Relaxed structures: LaSeBr

Films of LaSeBr with (010) faces were cut to different thicknesses. Each has the bulk's composition, and bare surfaces. Indices refer to the conventional cell of the ordered crystal (Pnma). The in-plane lattice was held at the bulk's, and all atoms relaxed.

The (010) surface of LaSeBr (Pnma), 4.5 Å film, relaxed in PBE (VASP):
12
Lattice="9.5417 0 0 0 7.8306 0 0 0 15.2592" pbc="T T F"
Br 3.612 0.605 6.084
Br 1.159 4.52 6.084
Se 8.338 0.787 6.283
Se 5.975 4.702 6.283
La 5.979 2.118 7.54
La 8.334 6.033 7.54
La 1.208 1.797 7.719
La 3.563 5.713 7.719
Se 3.567 3.128 8.976
Se 1.204 7.043 8.976
Br 8.383 3.31 9.176
Br 5.93 7.226 9.176

The (010) surface of LaSeBr (Pnma), 6.8 Å film, relaxed in PBE (VASP):
18
Lattice="9.5417 0 0 0 7.8306 0 0 0 17.5184" pbc="T T F"
Br 2.941 0.07 5.027
Br 1.83 3.985 5.027
Se 7.987 0.877 6.739
Se 6.326 4.792 6.739
La 1.155 1.661 6.761
La 3.616 5.576 6.761
La 6.427 2.604 8.759
Se 3.273 3.252 8.759
Br 9.359 3.718 8.759
La 7.886 6.519 8.759
Se 1.498 7.167 8.759
Br 4.953 7.634 8.759
Se 7.987 0.877 10.78
La 1.155 1.661 10.757
Se 6.326 4.792 10.78
La 3.616 5.576 10.757
Br 2.941 0.07 12.492
Br 1.83 3.985 12.492

The (010) surface of LaSeBr (Pnma), 9.0 Å film, relaxed in PBE (VASP):
24
Lattice="9.5417 0 0 0 7.8306 0 0 0 19.7775" pbc="T T F"
Br 2.394 3.443 5.091
Br 2.376 7.358 5.091
Se 8.195 0.81 6.61
Se 6.117 4.726 6.61
La 1.408 1.473 7.06
La 3.362 5.388 7.06
Br 9.313 3.883 8.101
Br 4.999 7.798 8.101
La 6.506 2.549 8.41
La 7.807 6.464 8.41
Se 3.246 3.108 9.062
Se 1.525 7.024 9.062
Se 8.017 0.807 10.715
Se 6.296 4.722 10.715
La 1.735 1.366 11.368
La 3.036 5.281 11.368
Br 4.543 0.032 11.676
Br 0.228 3.947 11.676
La 6.179 2.443 12.717
La 8.133 6.358 12.717
Se 3.424 3.105 13.168
Se 1.346 7.02 13.168
Br 7.165 0.472 14.687
Br 7.147 4.388 14.687
